Relaxed structures: Sc5Ag4In

Films of Sc5Ag4In with (110) faces were cut to different thicknesses. Each has the bulk's composition, and bare surfaces. The in-plane lattice was held at the bulk's, and all atoms relaxed.

The (110) surface of Sc5Ag4In (P4/mmm), 4.8 Å film, relaxed in r2SCAN:
20
Lattice="17.3699 0 0 0 4.8512 0 0 0 15.4013" pbc="T T F"
In 8.685 0 6.053
Sc 0 2.426 6.533
Sc 7.076 2.426 6.517
Sc 10.294 2.426 6.517
Sc 3.471 2.426 6.556
Sc 13.898 2.426 6.556
Ag 1.728 0 6.692
Ag 5.267 0 6.75
Ag 12.103 0 6.75
Ag 15.642 0 6.692
Ag 1.728 2.426 8.709
Ag 5.267 2.426 8.652
Ag 12.103 2.426 8.652
Ag 15.642 2.426 8.709
Sc 3.471 0 8.846
Sc 13.898 0 8.846
Sc 0 0 8.868
Sc 7.076 0 8.885
Sc 10.294 0 8.885
In 8.685 2.426 9.348

The (110) surface of Sc5Ag4In (P4/mmm), 4.8 Å film, relaxed in PBEsol:
20
Lattice="17.1954 0 0 0 4.8032 0 0 0 15.4013" pbc="T T F"
In 8.598 0 6.105
Sc 0 2.402 6.518
Sc 3.427 2.402 6.543
Sc 6.978 2.402 6.517
Sc 10.217 2.402 6.517
Sc 13.769 2.402 6.543
Ag 1.705 0 6.715
Ag 15.49 0 6.715
Ag 5.194 0 6.762
Ag 12.002 0 6.762
Ag 5.194 2.402 8.639
Ag 12.002 2.402 8.639
Ag 1.705 2.402 8.687
Ag 15.49 2.402 8.687
Sc 0 0 8.884
Sc 3.427 0 8.859
Sc 6.978 0 8.884
Sc 10.217 0 8.884
Sc 13.769 0 8.859
In 8.598 2.402 9.296

The (110) surface of Sc5Ag4In (P4/mmm), 7.2 Å film, relaxed in r2SCAN:
30
Lattice="17.3699 0 0 0 4.8512 0 0 0 17.8026" pbc="T T F"
In 8.685 0 6.246
Sc 6.881 2.426 6.436
Sc 10.489 2.426 6.436
Sc 0 2.426 6.49
Sc 3.432 2.426 6.557
Sc 13.938 2.426 6.557
Ag 1.72 0 6.662
Ag 5.184 0 6.69
Ag 12.186 0 6.69
Ag 15.65 0 6.662
Sc 0 0 8.901
Sc 3.452 0 8.901
Sc 6.875 0 8.901
Sc 10.494 0 8.901
Sc 13.918 0 8.901
Ag 1.646 2.426 8.901
Ag 5.22 2.426 8.901
In 8.685 2.426 8.901
Ag 12.15 2.426 8.901
Ag 15.724 2.426 8.901
Ag 1.72 0 11.141
Ag 5.184 0 11.113
Ag 12.186 0 11.113
Ag 15.65 0 11.141
Sc 3.432 2.426 11.245
Sc 13.938 2.426 11.245
Sc 0 2.426 11.312
Sc 6.881 2.426 11.367
Sc 10.489 2.426 11.367
In 8.685 0 11.557

The (110) surface of Sc5Ag4In (P4/mmm), 7.2 Å film, relaxed in PBEsol:
30
Lattice="17.1954 0 0 0 4.8032 0 0 0 17.8026" pbc="T T F"
In 8.598 0 6.309
Sc 0 2.402 6.505
Sc 6.792 2.402 6.461
Sc 10.403 2.402 6.461
Sc 3.394 2.402 6.562
Sc 13.801 2.402 6.562
Ag 1.702 0 6.685
Ag 5.123 0 6.709
Ag 12.072 0 6.709
Ag 15.494 0 6.685
Sc 0 0 8.901
Sc 3.414 0 8.901
Sc 6.799 0 8.901
Sc 10.396 0 8.901
Sc 13.781 0 8.901
Ag 1.633 2.402 8.901
Ag 5.153 2.402 8.901
In 8.598 2.402 8.901
Ag 12.043 2.402 8.901
Ag 15.562 2.402 8.901
Ag 1.702 0 11.118
Ag 5.123 0 11.093
Ag 12.072 0 11.093
Ag 15.494 0 11.118
Sc 3.394 2.402 11.24
Sc 13.801 2.402 11.24
Sc 0 2.402 11.297
Sc 6.792 2.402 11.341
Sc 10.403 2.402 11.341
In 8.598 0 11.494

The (110) surface of Sc5Ag4In (P4/mmm), 9.6 Å film, relaxed in r2SCAN:
40
Lattice="17.3699 0 0 0 4.8512 0 0 0 20.2039" pbc="T T F"
In 8.685 0 6.251
Sc 6.874 2.426 6.435
Sc 10.495 2.426 6.435
Sc 0 2.426 6.477
Sc 3.424 2.426 6.505
Sc 13.946 2.426 6.505
Ag 1.717 0 6.672
Ag 5.139 0 6.666
Ag 12.231 0 6.666
Ag 15.652 0 6.672
Ag 1.675 2.426 8.808
Ag 5.175 2.426 8.808
Ag 12.194 2.426 8.808
Ag 15.695 2.426 8.808
Sc 0 0 8.925
Sc 3.437 0 8.931
Sc 6.827 0 8.886
Sc 10.543 0 8.886
Sc 13.933 0 8.931
In 8.685 2.426 8.886
In 8.685 0 11.318
Sc 0 2.426 11.279
Sc 3.437 2.426 11.273
Sc 6.827 2.426 11.318
Sc 10.543 2.426 11.318
Sc 13.933 2.426 11.273
Ag 1.675 0 11.396
Ag 5.175 0 11.395
Ag 12.194 0 11.395
Ag 15.695 0 11.396
Ag 1.717 2.426 13.532
Ag 5.139 2.426 13.538
Ag 12.231 2.426 13.538
Ag 15.652 2.426 13.532
Sc 0 0 13.727
Sc 3.424 0 13.699
Sc 13.946 0 13.699
Sc 6.874 0 13.769
Sc 10.495 0 13.769
In 8.685 2.426 13.952

The (110) surface of Sc5Ag4In (P4/mmm), 9.6 Å film, relaxed in PBEsol:
40
Lattice="17.1954 0 0 0 4.8032 0 0 0 20.2039" pbc="T T F"
In 8.598 0 6.329
Sc 0 2.402 6.489
Sc 3.383 2.402 6.515
Sc 6.783 2.402 6.465
Sc 10.413 2.402 6.465
Sc 13.812 2.402 6.515
Ag 1.697 0 6.713
Ag 5.079 0 6.709
Ag 12.116 0 6.709
Ag 15.499 0 6.713
Ag 1.658 2.402 8.796
Ag 5.109 2.402 8.803
Ag 12.086 2.402 8.803
Ag 15.538 2.402 8.796
Sc 0 0 8.949
Sc 3.395 0 8.95
Sc 6.753 0 8.912
Sc 10.443 0 8.912
Sc 13.801 0 8.95
In 8.598 2.402 8.883
In 8.598 0 11.321
Sc 0 2.402 11.255
Sc 3.395 2.402 11.254
Sc 6.753 2.402 11.292
Sc 10.443 2.402 11.292
Sc 13.801 2.402 11.254
Ag 1.658 0 11.408
Ag 5.109 0 11.401
Ag 12.086 0 11.401
Ag 15.538 0 11.408
Ag 1.697 2.402 13.491
Ag 5.079 2.402 13.495
Ag 12.116 2.402 13.495
Ag 15.499 2.402 13.491
Sc 0 0 13.715
Sc 3.383 0 13.688
Sc 6.783 0 13.739
Sc 10.413 0 13.739
Sc 13.812 0 13.688
In 8.598 2.402 13.874
